Crystal record: Cs5AgO2Te (P4/mmm)

Cs5AgO2Te was modelled from Cs5CuO2Te (P4/mmm) by replacing Cu by Ag.

We optimised the atoms and lattice with plane-wave r2SCAN in our DFT code, keeping the symmetry. We then ran the hybrid HSE06 (VASP) on the result.

Computing times, on virtual CPUs of a shared AMD EPYC server
Method | k-points | One run
r2SCAN (our DFT code) | 4×4×3 | 42 s on 1 CPU
HSE06 (VASP) | 2×2×2 | not given
One run is the wall time to compute the 9-atom cell from scratch, at fixed geometry with those k-points, plus any analysis of its bands, orbitals and charges, which differs between methods.

Spin-orbit coupling is left out of the properties listed below, though the crystal holds Te. For the thermal conductivity, force constants were fitted to randomly displaced supercells, with k-meshes of their own, for the phonons' Boltzmann equation with three-phonon, four-phonon and isotope scattering. The crystal is perfect, ordered and at its 0 K volume, and conduction and scattering by electrons are left out. With r2SCAN or PBEsol, half of about 90 measured crystals came within a fifth and nine in ten within a factor of 2, not counting the softest and most anharmonic, for which no value is given. Heat that tunnels between modes is added, by Wigner's formula. Where vibrations are sensitive to thermal motion, as here, PBEsol has typically come out a sixth too low.

data_Cs5AgO2Te
_symmetry_space_group_name_H-M 'P4/mmm'
_symmetry_Int_Tables_number 123
_cell_length_a 5.969
_cell_length_b 5.969
_cell_length_c 9.909
_cell_angle_alpha 90
_cell_angle_beta 90
_cell_angle_gamma 90
loop_
_atom_site_label
_atom_site_fract_x
_atom_site_fract_y
_atom_site_fract_z
O1 0 0 0.2968
Ag1 0 0 0.5
Te1 0.5 0.5 0
Cs1 0 0 0
Cs2 0 0.5 0.2653

Band gap (eV): r2SCAN gives 1.43, HSE06 gives 2.20
Formation energy (eV/atom): r2SCAN gives −1.129
Volume per atom (Å³): r2SCAN gives 39.23
Mean lattice thermal conductivity at 300 K (W/(m K)): r2SCAN gives 0.552

In r2SCAN the gap is nearly direct; the valence edge is mainly O p. GAM in the program VASP disagrees on the volume per atom, giving 42.83 Å³.

At 0 K, r2SCAN finds no imaginary vibration at the zone centre, though GAM in the program VASP finds it unstable, with imaginary vibration at the zone centre (down to 60i cm⁻¹).